Relaxed structures: Mg2YPd5

In Mg2YPd5, one Mg atom in 8 was replaced by Zn, Sn or Pb. All runs used one cell of 32 atoms, in which the atoms and the lattice relaxed.

Zn substituting for Mg in Mg2YPd5 (I4/mmm), 1 in 8, relaxed in r2SCAN:
32
Lattice="-2.0951 2.0951 -7.4336 0.0001 -8.383 -0.0007 -8.383 0.0001 0.0007" pbc="T T T"
Y -2.096 -6.289 -7.428
Pd -8.383 -4.192 -7.429
Y -6.286 -2.096 -7.427
Pd -4.19 -0.001 -7.401
Pd -8.387 -6.291 -5.412
Pd -4.187 -6.28 -5.408
Pd -6.284 -4.187 -5.412
Pd -2.099 -4.167 -5.399
Pd -8.407 -2.093 -5.399
Pd -4.166 -2.103 -5.395
Pd -6.295 -0.005 -5.407
Pd -2.088 -0.025 -5.395
Mg -6.288 -6.287 -3.697
Mg -2.095 -6.287 -3.681
Mg -8.398 -4.176 -3.749
Mg -4.175 -4.176 -3.74
Mg -6.288 -2.096 -3.68
Zn -2.096 -2.096 -3.695
Mg -8.398 -0.016 -3.739
Mg -4.175 -0.017 -3.75
Pd -8.381 -6.288 -2.026
Pd -4.193 -6.287 -2.025
Pd -6.286 -4.193 -2.026
Pd -2.095 -4.153 -2.037
Pd -8.422 -2.096 -2.036
Pd -4.152 -2.096 -2.036
Pd -6.287 0.001 -2.024
Pd -2.095 -0.039 -2.036
Pd -2.096 -6.287 -0.021
Y -8.384 -4.191 -0.009
Pd -6.288 -2.096 -0.02
Y -4.191 -0.001 0

Zn substituting for Mg in Mg2YPd5 (I4/mmm), 1 in 8, relaxed in PBEsol:
32
Lattice="-2.0763 2.0763 -7.4119 0 -8.307 -0.0006 -8.307 0 0.0006" pbc="T T T"
Pd -8.307 -4.153 -7.408
Y -6.228 -2.076 -7.405
Pd -4.152 -0.002 -7.382
Y -2.077 2.075 -7.405
Pd -8.311 -6.234 -5.415
Pd -4.149 -6.223 -5.411
Pd -6.227 -4.15 -5.415
Pd -2.08 -4.127 -5.401
Pd -8.333 -2.074 -5.401
Pd -4.126 -2.084 -5.397
Pd -6.237 -0.004 -5.411
Pd -2.07 -0.027 -5.397
Mg -6.231 -6.23 -3.689
Mg -2.076 -6.23 -3.675
Mg -8.323 -4.137 -3.734
Mg -4.136 -4.138 -3.726
Mg -6.231 -2.077 -3.674
Zn -2.077 -2.077 -3.685
Mg -8.323 -0.017 -3.725
Mg -4.136 -0.017 -3.734
Pd -8.306 -6.232 -2.002
Pd -4.154 -6.23 -2
Pd -6.229 -4.155 -2.002
Pd -2.077 -4.116 -2.013
Pd -8.344 -2.076 -2.012
Pd -4.116 -2.077 -2.011
Pd -6.231 0.001 -1.999
Pd -2.076 -0.038 -2.011
Pd -2.077 -6.23 -0.019
Y -8.308 -4.153 -0.01
Pd -6.231 -2.077 -0.019
Y -4.153 -0.001 -0.001

Sn substituting for Mg in Mg2YPd5 (I4/mmm), 1 in 8, relaxed in r2SCAN:
32
Lattice="-2.0986 2.0986 -7.5332 0.0008 -8.391 0.0007 -8.391 0.0008 -0.0007" pbc="T T T"
Y -10.485 -6.288 -7.529
Y -6.297 -6.289 -7.525
Y -6.298 -2.1 -7.529
Pd -4.197 0.002 -7.521
Pd -8.39 -6.293 -5.501
Pd -4.197 -6.296 -5.503
Pd -6.292 -4.195 -5.501
Pd -2.099 -4.195 -5.486
Pd -8.391 -2.095 -5.487
Pd -4.195 -2.095 -5.488
Pd -6.29 0.003 -5.504
Pd -2.1 0 -5.488
Mg -2.098 -6.293 -3.76
Mg -8.371 -4.214 -3.804
Mg -4.216 -4.216 -3.802
Mg -6.293 -2.097 -3.761
Mg -8.37 0.022 -3.803
Mg -4.216 0.021 -3.801
Mg -6.293 -6.292 -3.749
Sn -2.098 -2.097 -3.661
Pd -8.388 -6.29 -2.04
Pd -4.197 -6.295 -2.04
Pd -6.296 -4.198 -2.04
Pd -2.095 -4.231 -2.035
Pd -8.355 -2.099 -2.036
Pd -4.233 -2.095 -2.038
Pd -6.291 0.003 -2.041
Pd -2.1 0.038 -2.038
Pd -6.293 -6.293 -0.008
Pd -2.098 -6.293 -0.003
Y -8.387 -4.198 -0.005
Pd -6.293 -2.096 -0.004

Sn substituting for Mg in Mg2YPd5 (I4/mmm), 1 in 8, relaxed in PBEsol:
32
Lattice="-2.0786 2.0786 -7.5164 0.0008 -8.312 0.0004 -8.312 0.0008 -0.0004" pbc="T T T"
Y -10.387 -6.229 -7.511
Y -6.237 -6.23 -7.511
Y -6.238 -2.08 -7.511
Pd -4.157 0.001 -7.508
Pd -8.31 -6.234 -5.508
Pd -4.158 -6.237 -5.511
Pd -6.233 -4.157 -5.508
Pd -2.079 -4.152 -5.49
Pd -8.316 -2.076 -5.491
Pd -4.151 -2.075 -5.493
Pd -6.23 0.003 -5.511
Pd -2.081 -0.004 -5.493
Mg -2.078 -6.234 -3.754
Mg -8.29 -4.177 -3.79
Mg -4.178 -4.178 -3.79
Mg -6.234 -2.077 -3.754
Mg -8.289 0.024 -3.791
Mg -4.179 0.023 -3.787
Mg -6.234 -6.233 -3.741
Sn -2.078 -2.078 -3.663
Pd -8.309 -6.232 -2.016
Pd -4.157 -6.235 -2.016
Pd -6.235 -4.158 -2.016
Pd -2.077 -4.187 -2.015
Pd -8.281 -2.078 -2.015
Pd -4.188 -2.076 -2.017
Pd -6.232 0.003 -2.016
Pd -2.08 0.032 -2.017
Pd -6.234 -6.233 -0.006
Pd -2.078 -6.234 -0.002
Y -8.308 -4.159 -0.007
Pd -6.234 -2.076 -0.002

Pb substituting for Mg in Mg2YPd5 (I4/mmm), 1 in 8, relaxed in r2SCAN:
32
Lattice="-2.1013 2.1013 -7.5711 0.002 -8.4012 0.0006 -8.4012 0.002 -0.0006" pbc="T T T"
Y -6.307 -6.291 -7.555
Pd -4.204 -4.202 -7.564
Pd -8.398 0.007 -7.564
Pd -4.206 0.006 -7.563
Pd -4.233 -2.096 -5.553
Pd -2.104 0.033 -5.553
Pd -8.396 -6.298 -5.525
Pd -4.204 -6.303 -5.53
Pd -6.301 -4.202 -5.525
Pd -2.099 -4.233 -5.547
Pd -8.368 -2.099 -5.548
Pd -6.297 0.007 -5.531
Mg -6.299 -6.3 -3.769
Mg -2.1 -6.301 -3.782
Mg -8.377 -4.222 -3.822
Mg -4.224 -4.224 -3.823
Mg -6.3 -2.098 -3.783
Mg -8.377 0.026 -3.824
Mg -4.225 0.025 -3.823
Pb -2.1 -2.099 -3.675
Pd -8.392 -6.295 -2.051
Pd -4.206 -6.304 -2.051
Pd -6.303 -4.207 -2.051
Pd -6.296 0.008 -2.051
Pd -2.094 -4.272 -2.013
Pd -8.328 -2.103 -2.014
Pd -4.274 -2.094 -2.016
Pd -2.106 0.074 -2.016
Y -8.392 -8.392 -0.001
Pd -6.296 -6.302 -0.012
Y -8.393 -4.206 -0.001
Y -4.207 -4.207 -0.001

Pb substituting for Mg in Mg2YPd5 (I4/mmm), 1 in 8, relaxed in PBEsol:
32
Lattice="-2.0807 2.0807 -7.5567 0.0015 -8.3199 0.0004 -8.3199 0.0015 -0.0004" pbc="T T T"
Pd -8.317 0.006 -7.55
Pd -4.164 0.005 -7.553
Y -6.246 -6.232 -7.544
Pd -4.164 -4.162 -7.55
Pd -2.078 -4.186 -5.552
Pd -8.293 -2.079 -5.552
Pd -4.186 -2.076 -5.558
Pd -2.083 0.027 -5.558
Pd -8.315 -6.238 -5.534
Pd -4.164 -6.243 -5.54
Pd -6.24 -4.163 -5.534
Pd -6.236 0.006 -5.54
Mg -6.239 -6.239 -3.763
Mg -2.08 -6.24 -3.775
Mg -8.294 -4.183 -3.809
Mg -4.185 -4.185 -3.811
Mg -6.239 -2.078 -3.776
Mg -8.294 0.027 -3.812
Mg -4.185 0.026 -3.81
Pb -2.08 -2.079 -3.682
Pd -8.312 -6.236 -2.026
Pd -4.165 -6.243 -2.027
Pd -6.242 -4.165 -2.026
Pd -2.076 -4.223 -1.995
Pd -8.257 -2.082 -1.995
Pd -4.224 -2.074 -1.997
Pd -6.236 0.007 -2.027
Pd -2.085 0.065 -1.997
Y -8.312 -8.312 0
Pd -6.236 -6.241 -0.01
Y -8.312 -4.165 -0.003
Y -4.166 -4.166 0
